Computed properties of FeAlPb (I4mm)

This crystal was derived from FeAlGe (I4mm) by replacing Ge by Pb.

The geometry is from r2SCAN (VASP, 500 eV cutoff) under symmetry constraints. Values from PBEsol (VASP) and MS1 (VASP) follow a separate relaxation.

Computing times, on virtual CPUs of a shared AMD EPYC server
Method | k-points | One run
r2SCAN (VASP) | 11×11×11 | not given
PBEsol (VASP) | 11×11×11 | not given
r2SCAN+SOC (VASP) | 11×11×11 | not given
MS1 (VASP) | 11×11×11 | not given
SCAN (VASP) | 11×11×11 | not given
RPA@PBEsol (VASP) | n/a | not given
PBEsol+DMFT (w2dynamics) | 16×16×16 | 6.4 min on 8 CPUs
One run is the wall time to compute the 3-atom cell from scratch, at fixed geometry with those k-points, plus any analysis of its bands, orbitals and charges, which differs between methods. The RPA's time for a cell covers about twenty starts of its program, on the primitive cell and several k-meshes, which count as one run. DMFT's k-points and times are for primitive cells, which can have fewer atoms, and one run covers its bands and all the iterations of its loop.

The cell's proportions changed by 25% as it relaxed. Relaxed with PBEsol (GPAW) in place of PBEsol (VASP), this cell has proportions that differ by 6%, so its geometry is uncertain. r2SCAN tends to overstate a metal's moments. MS1 is a meta-GGA “made simple”, with one fitted parameter. Bulk FeAlPb was computed with parallel spins. At its relaxed geometry under PBEsol, the lower of two antiparallel starts ends about 60 meV per magnetic atom higher, and no other order was tried. That test may not hold for r2SCAN, which finds much larger moments.

The crystal is tetragonal (I4mm). Its primitive cell in fractional coordinates:
a, b, c = 3.284, 3.284, 5.783 Å; α, β, γ = 106.49°, 106.49°, 90°
Al 0.6284 0.6284 0.2568
Fe 0.0368 0.0368 0.0735
Pb 0.346 0.346 0.6921

Method | Formation energy (eV/atom) | Spin moment per atom (μB) | Volume per atom (Å³) | Bulk modulus (GPa)
r2SCAN | 0.347 | 0.81 | 19.04 | 57
PBEsol | 0.273 | 0.43 | 17.29 | 34
MS1 | 0.263 | 0.72 | 18.32 | n/a

It has no band gap in r2SCAN, and the states at the Fermi level are mainly Fe d. In GPAW, PBEsol gives a spin moment per atom of 0.33 μB (while in VASP it gives 0.43 μB), a volume per atom of 16.88 Å³ (while in VASP it gives 17.29 Å³) and a bulk modulus of 77 GPa (while in VASP it gives 34 GPa). The hybrid HSE06 in the program VASP has no result, as it failed a test of convergence. The machine-learned potential SevenNet-0 has no result, as it relaxes the crystal to another structure. Dynamical mean-field theory (PBEsol+DMFT in w2dynamics; U = 6.6 eV and J = 0.82 eV on Fe d) describes the paramagnet at 600 K. Such results depend on U and J. The paramagnet is a metal whose quasiparticles are damped, so its mass enhancement is rough. It has a mass enhancement of 3.6 and unscreened d moments of up to 1.6 μB.

At 0 K, PBEsol finds no imaginary vibration at the zone centre. In r2SCAN it is unstable against its elements. The RPA's numerical error is about 5 meV per atom in a crystal with a clear gap and 15 in one without (40 in a magnetic metal), or at times three times that, so it doesn't resolve smaller differences. Its formation energies count from magnetic elements whose own energies can be 0.1 to 0.2 eV per atom off. In RPA@PBEsol (VASP), at the r2SCAN geometry and so with some strain energy, this crystal's formation energy from the elements is 0.267 eV/atom.